Relaxed structures: KNa2LaCl6

In KNa2LaCl6, one Na atom in 6 (site 1 of 2) was replaced by Li, Mg or Pb. All runs used one cell of 30 atoms, in which the atoms and the lattice relaxed.

Li substituting for Na (site 1 of 2) in KNa2LaCl6 (R3), 1 in 6, relaxed in r2SCAN:
30
Lattice="-7.1752 0 0 3.5876 6.2139 0 0 0 -19.3976" pbc="T T T"
Cl 1.315 2.525 -18.32
Cl -2.059 3.813 -18.32
Cl 0.744 6.09 -18.32
Na -3.588 2.071 -16.869
La 0 4.143 -16.438
Cl -4.76 0.122 -15.149
Cl -1.313 2.031 -15.149
Cl -4.69 4.061 -15.149
Na 0 0 -13.761
K -3.588 2.071 -12.906
Cl 0.759 1.938 -11.774
Cl -2.289 4.588 -11.774
Cl 1.53 5.902 -11.774
Na 0 4.143 -10.342
La 0 0 -9.887
Cl -1.154 2.209 -8.609
Cl 2.251 4.11 -8.609
Cl -1.097 6.109 -8.609
Na -3.588 2.071 -7.293
K 0 4.143 -6.289
Cl -2.168 0.495 -5.305
Cl -5.662 1.63 -5.305
Cl -2.932 4.089 -5.305
Li 0 0 -4.121
La -3.588 2.071 -3.433
Cl -1.038 1.973 -2.291
Cl 2.398 4.329 -2.291
Cl -1.36 6.126 -2.291
Na 0 4.143 -0.906
K 0 0 -0.043

Li substituting for Na (site 1 of 2) in KNa2LaCl6 (R3), 1 in 6, relaxed in PBEsol:
30
Lattice="-7.1314 0 0 3.5657 6.176 0 0 0 -19.3158" pbc="T T T"
Cl 1.293 2.513 -18.249
Cl -2.036 3.799 -18.249
Cl 0.742 6.039 -18.249
Na -3.566 2.059 -16.809
La 0 4.117 -16.384
Cl -4.709 0.109 -15.09
Cl -1.306 2.043 -15.09
Cl -4.682 4.024 -15.09
Na 0 0 -13.711
K -3.566 2.059 -12.859
Cl 0.767 1.909 -11.714
Cl -2.296 4.557 -11.714
Cl 1.529 5.886 -11.714
Na 0 4.117 -10.303
La 0 0 -9.845
Cl -1.122 2.186 -8.565
Cl 2.234 4.111 -8.565
Cl -1.112 6.055 -8.565
Na -3.566 2.059 -7.271
K 0 4.117 -6.257
Cl -2.159 0.492 -5.268
Cl -5.626 1.624 -5.268
Cl -2.912 4.06 -5.268
Li 0 0 -4.036
La -3.566 2.059 -3.434
Cl -1.04 1.929 -2.296
Cl 2.415 4.311 -2.296
Cl -1.376 6.112 -2.296
Na 0 4.117 -0.933
K 0 0 -0.041

Mg substituting for Na (site 1 of 2) in KNa2LaCl6 (R3), 1 in 6, spin-polarized, relaxed in r2SCAN:
30
Lattice="-7.2235 0 0 3.6117 6.2557 0 0 0 -19.067" pbc="T T T"
K 0 0 -18.947
Cl 1.348 2.592 -18.074
Cl -2.041 3.793 -18.074
Cl 0.693 6.127 -18.074
Na -3.612 2.085 -16.637
La 0 4.17 -16.166
Cl -4.807 0.133 -14.926
Cl -1.323 2.026 -14.926
Cl -4.705 4.097 -14.926
Na 0 0 -13.537
K -3.612 2.085 -12.672
Cl 0.765 1.942 -11.569
Cl -2.313 4.622 -11.569
Cl 1.547 5.948 -11.569
Na 0 4.17 -10.173
La 0 0 -9.677
Cl -1.185 2.232 -8.434
Cl 2.272 4.114 -8.434
Cl -1.087 6.166 -8.434
Na -3.612 2.085 -7.094
K 0 4.17 -6.193
Cl -2.079 0.394 -5.175
Cl -5.843 1.604 -5.175
Cl -2.914 4.258 -5.175
Mg 0 0 -3.845
La -3.612 2.085 -3.358
Cl -0.859 1.894 -2.347
Cl 2.401 4.565 -2.347
Cl -1.542 6.052 -2.347
Na 0 4.17 -0.949

Mg substituting for Na (site 1 of 2) in KNa2LaCl6 (R3), 1 in 6, spin-polarized, relaxed in PBEsol:
30
Lattice="-7.1937 0 0 3.5969 6.23 0 0 0 -19.0323" pbc="T T T"
K 0 0 -18.847
Cl 1.333 2.588 -18.051
Cl -2.022 3.781 -18.051
Cl 0.689 6.09 -18.051
Na -3.597 2.077 -16.621
La 0 4.153 -16.148
Cl -4.783 0.127 -14.924
Cl -1.315 2.025 -14.924
Cl -4.693 4.079 -14.924
Na 0 0 -13.532
K -3.597 2.077 -12.696
Cl 0.787 1.919 -11.548
Cl -2.328 4.589 -11.548
Cl 1.541 5.951 -11.548
Na 0 4.153 -10.176
La 0 0 -9.684
Cl -1.139 2.211 -8.409
Cl 2.251 4.138 -8.409
Cl -1.113 6.111 -8.409
Na -3.597 2.077 -7.175
K 0 4.153 -6.207
Cl -2.096 0.404 -5.125
Cl -5.796 1.613 -5.125
Cl -2.899 4.212 -5.125
Mg 0 0 -3.801
La -3.597 2.077 -3.378
Cl -0.954 1.847 -2.293
Cl 2.475 4.48 -2.293
Cl -1.52 6.133 -2.293
Na 0 4.153 -0.952

Pb substituting for Na (site 1 of 2) in KNa2LaCl6 (R3), 1 in 6, spin-polarized, relaxed in r2SCAN:
30
Lattice="-7.4381 0 0 3.7191 6.4416 0 0 0 -18.8515" pbc="T T T"
Cl 1.277 2.591 -17.679
Cl -2.114 4.04 -17.679
Cl 0.837 6.252 -17.679
Na -3.719 2.147 -16.368
La 0 4.294 -15.835
Cl -4.879 0.107 -14.613
Cl -1.372 2.163 -14.613
Cl -4.906 4.172 -14.613
Na 0 0 -13.406
K -3.719 2.147 -12.4
Cl 0.815 1.928 -11.397
Cl -2.457 4.772 -11.397
Cl 1.642 6.183 -11.397
Na 0 4.294 -10.28
La 0 0 -9.501
Cl -1.283 2.298 -8.468
Cl 2.371 4.181 -8.468
Cl -1.087 6.404 -8.468
Na -3.719 2.147 -7.17
K 0 4.294 -6.514
Pb 0 0 -5.195
Cl -2.822 0.344 -5.129
Cl -5.729 2.272 -5.129
Cl -2.606 3.826 -5.129
La -3.719 2.147 -3.052
Cl -1.177 2.11 -2.061
Cl 2.48 4.367 -2.061
Cl -1.303 6.406 -2.061
Na 0 4.294 -0.802
K 0 0 -0.007

Pb substituting for Na (site 1 of 2) in KNa2LaCl6 (R3), 1 in 6, spin-polarized, relaxed in PBEsol:
30
Lattice="-7.4227 0 0 3.7114 6.4283 0 0 0 -18.5633" pbc="T T T"
Cl 1.253 2.588 -17.426
Cl -2.097 4.05 -17.426
Cl 0.844 6.219 -17.426
Na -3.711 2.143 -16.139
La 0 4.286 -15.602
Cl -4.846 0.091 -14.391
Cl -1.367 2.186 -14.391
Cl -4.921 4.151 -14.391
Na 0 0 -13.188
K -3.711 2.143 -12.204
Cl 0.843 1.895 -11.181
Cl -2.492 4.751 -11.181
Cl 1.649 6.211 -11.181
Na 0 4.286 -10.118
La 0 0 -9.302
Cl -1.232 2.297 -8.293
Cl 2.338 4.213 -8.293
Cl -1.106 6.347 -8.293
Na -3.711 2.143 -7.119
K 0 4.286 -6.33
Pb 0 0 -5.126
Cl -2.781 0.381 -5.063
Cl -5.702 2.218 -5.063
Cl -2.651 3.829 -5.063
La -3.711 2.143 -3.021
Cl -1.177 2.094 -2.078
Cl 2.487 4.362 -2.078
Cl -1.31 6.401 -2.078
Na 0 4.286 -0.835
K 0 0 -0.03
